Relaxed structures: CaTiO3

In CaTiO3, a fraction x of the Ca atoms was replaced by Mg. Every composition used one cell of 20 atoms with 4 of these sites, and the atoms and the lattice relaxed.

CaTiO3 (Pnma), relaxed in HSE06 (VASP):
{"group": "Pnma", "cell": {"a": 5.438, "b": 7.619, "c": 5.362}, "sites": [["Ca", "4c", 0.0387, 0.25, 0.4922], ["O", "4c", 0.0175, 0.75, 0.0731], ["O", "8d", 0.2118, 0.5382, 0.7113], ["Ti", "4a", 0, 0, 0]]}

CaTiO3 (Pnma), relaxed in BEEF-vdW (VASP):
{"group": "Pnma", "cell": {"a": 5.515, "b": 7.719, "c": 5.428}, "sites": [["Ca", "4c", 0.0403, 0.25, 0.4918], ["O", "4c", 0.0192, 0.75, 0.0771], ["O", "8d", 0.2102, 0.5404, 0.7096], ["Ti", "4a", 0, 0, 0]]}

Ca3MgTi4O12 (Pm), relaxed in PBEsol (VASP):
{"group": "Pm", "cell": {"a": 5.28, "b": 7.567, "c": 5.413, "beta": 90.66}, "sites": [["Ca", "1a", 0.5163, 0, 0.9483], ["Ca", "1a", 0.9896, 0, 0.4507], ["Ca", "1b", 0.006, 0.5, 0.5474], ["Mg", "1b", 0.508, 0.5, 0.0347], ["O", "1a", 0.0769, 0, 0.0073], ["O", "1a", 0.4171, 0, 0.532], ["O", "1b", 0.5685, 0.5, 0.439], ["O", "1b", 0.8889, 0.5, 0.9869], ["O", "2c", 0.1897, 0.2827, 0.3084], ["O", "2c", 0.3077, 0.3114, 0.8188], ["O", "2c", 0.701, 0.2018, 0.2107], ["O", "2c", 0.7972, 0.2152, 0.7052], ["Ti", "2c", 0.0124, 0.2542, 0.9974], ["Ti", "2c", 0.5063, 0.2494, 0.4864]]}

Ca3MgTi4O12 (Pm), relaxed in r2SCAN (VASP):
{"group": "Pm", "cell": {"a": 5.303, "b": 7.604, "c": 5.429, "beta": 90.71}, "sites": [["Ca", "1a", 0.5156, 0, 0.9498], ["Ca", "1a", 0.9895, 0, 0.4525], ["Ca", "1b", 0.0057, 0.5, 0.546], ["Mg", "1b", 0.5097, 0.5, 0.0329], ["O", "1a", 0.0754, 0, 0.0056], ["O", "1a", 0.4198, 0, 0.5314], ["O", "1b", 0.5665, 0.5, 0.4365], ["O", "1b", 0.8889, 0.5, 0.9882], ["O", "2c", 0.1901, 0.2812, 0.3082], ["O", "2c", 0.308, 0.3116, 0.8197], ["O", "2c", 0.7015, 0.2027, 0.2112], ["O", "2c", 0.7974, 0.2168, 0.705], ["Ti", "2c", 0.0116, 0.2543, 0.9979], ["Ti", "2c", 0.506, 0.2499, 0.4865]]}

Ca3MgTi4O12 (Pm), relaxed in BEEF-vdW (VASP):
{"group": "Pm", "cell": {"a": 5.396, "b": 7.658, "c": 5.546, "beta": 92.55}, "sites": [["Ca", "1a", 0.5175, 0, 0.9396], ["Ca", "1a", 0.9937, 0, 0.4541], ["Ca", "1b", 0.0077, 0.5, 0.5465], ["Mg", "1b", 0.5197, 0.5, 0.0303], ["O", "1a", 0.0761, 0, 0.008], ["O", "1a", 0.4169, 0, 0.5316], ["O", "1b", 0.5645, 0.5, 0.4326], ["O", "1b", 0.8896, 0.5, 0.9892], ["O", "2c", 0.1812, 0.2798, 0.3151], ["O", "2c", 0.3025, 0.3128, 0.8326], ["O", "2c", 0.6913, 0.2004, 0.2104], ["O", "2c", 0.7936, 0.2171, 0.704], ["Ti", "2c", 0.0236, 0.2561, 0.9981], ["Ti", "2c", 0.5149, 0.2468, 0.4738]]}

CaMgTi2O6 (Pmn21), relaxed in PBEsol (VASP):
{"group": "Pmn2_1", "cell": {"a": 7.464, "b": 5.386, "c": 5.195}, "sites": [["Ca", "2a", 0, 0.7, 0.5107], ["Mg", "2a", 0, 0.1914, 0.9763], ["O", "2a", 0, 0.2754, 0.3706], ["O", "2a", 0, 0.7938, 0.0877], ["O", "4b", 0.1909, 0.4426, 0.8144], ["O", "4b", 0.194, 0.9669, 0.7165], ["Ti", "4b", 0.2499, 0.7502, 0.9964]]}

CaMgTi2O6 (Pmn21), relaxed in BEEF-vdW (VASP):
{"group": "Pmn2_1", "cell": {"a": 7.58, "b": 5.443, "c": 5.286}, "sites": [["Ca", "2a", 0, 0.703, 0.5076], ["Mg", "2a", 0, 0.1941, 0.9757], ["O", "2a", 0, 0.2751, 0.3716], ["O", "2a", 0, 0.7964, 0.0901], ["O", "4b", 0.1906, 0.4442, 0.8176], ["O", "4b", 0.1934, 0.9673, 0.7201], ["Ti", "4b", 0.2479, 0.7495, 0.9898]]}

CaMg3Ti4O12 (Pm), relaxed in PBEsol (VASP):
{"group": "Pm", "cell": {"a": 5.134, "b": 7.447, "c": 5.318, "beta": 90.82}, "sites": [["Ca", "1b", 0.0157, 0.5, 0.5558], ["Mg", "1a", 0.4929, 0, 0.9577], ["Mg", "1a", 0.9927, 0, 0.4421], ["Mg", "1b", 0.4796, 0.5, 0.0594], ["O", "1a", 0.1153, 0, 0.0451], ["O", "1a", 0.3815, 0, 0.5599], ["O", "1b", 0.5893, 0.5, 0.4442], ["O", "1b", 0.8751, 0.5, 0.9763], ["O", "2c", 0.2026, 0.2982, 0.2915], ["O", "2c", 0.3212, 0.3122, 0.8071], ["O", "2c", 0.692, 0.1813, 0.1866], ["O", "2c", 0.827, 0.1925, 0.676], ["Ti", "2c", 0.4988, 0.249, 0.5119], ["Ti", "2c", 0.9874, 0.2462, 0.0066]]}

CaMg3Ti4O12 (Pm), relaxed in r2SCAN (VASP):
{"group": "Pm", "cell": {"a": 5.145, "b": 7.473, "c": 5.326, "beta": 90.78}, "sites": [["Ca", "1b", 0.0156, 0.5, 0.5556], ["Mg", "1a", 0.4925, 0, 0.9589], ["Mg", "1a", 0.9934, 0, 0.4431], ["Mg", "1b", 0.4807, 0.5, 0.0576], ["O", "1a", 0.1168, 0, 0.0473], ["O", "1a", 0.3802, 0, 0.5621], ["O", "1b", 0.5879, 0.5, 0.4418], ["O", "1b", 0.8736, 0.5, 0.9764], ["O", "2c", 0.2015, 0.2975, 0.2921], ["O", "2c", 0.3221, 0.3124, 0.808], ["O", "2c", 0.6914, 0.1806, 0.1861], ["O", "2c", 0.8272, 0.1919, 0.6758], ["Ti", "2c", 0.4989, 0.2485, 0.5105], ["Ti", "2c", 0.9884, 0.2459, 0.0061]]}

CaMg3Ti4O12 (Pm), relaxed in BEEF-vdW (VASP):
{"group": "Pm", "cell": {"a": 5.233, "b": 7.551, "c": 5.391, "beta": 91.86}, "sites": [["Ca", "1b", 0.0149, 0.5, 0.5534], ["Mg", "1a", 0.482, 0, 0.964], ["Mg", "1a", 0.9955, 0, 0.4487], ["Mg", "1b", 0.4826, 0.5, 0.0593], ["O", "1a", 0.1131, 0, 0.0457], ["O", "1a", 0.3837, 0, 0.5629], ["O", "1b", 0.5907, 0.5, 0.4397], ["O", "1b", 0.8753, 0.5, 0.974], ["O", "2c", 0.2028, 0.2979, 0.2899], ["O", "2c", 0.3291, 0.3133, 0.8049], ["O", "2c", 0.6926, 0.1811, 0.1798], ["O", "2c", 0.8306, 0.1945, 0.6711], ["Ti", "2c", 0.4969, 0.251, 0.5195], ["Ti", "2c", 0.979, 0.2451, 0.0109]]}

MgTiO3 (Pnma), unstable to distortion according to a learned potential, relaxed in HSE06 (VASP):
{"group": "Pnma", "cell": {"a": 5.255, "b": 7.385, "c": 5.032}, "sites": [["Mg", "4c", 0.0571, 0.25, 0.4878], ["O", "4c", 0.0559, 0.75, 0.1242], ["O", "8d", 0.1893, 0.5656, 0.6845], ["Ti", "4a", 0, 0, 0]]}

MgTiO3 (Pnma), unstable to distortion according to a learned potential, relaxed in BEEF-vdW (VASP):
{"group": "Pnma", "cell": {"a": 5.322, "b": 7.491, "c": 5.101}, "sites": [["Mg", "4c", 0.0567, 0.25, 0.4891], ["O", "4c", 0.0569, 0.75, 0.1249], ["O", "8d", 0.188, 0.5659, 0.6832], ["Ti", "4a", 0, 0, 0]]}
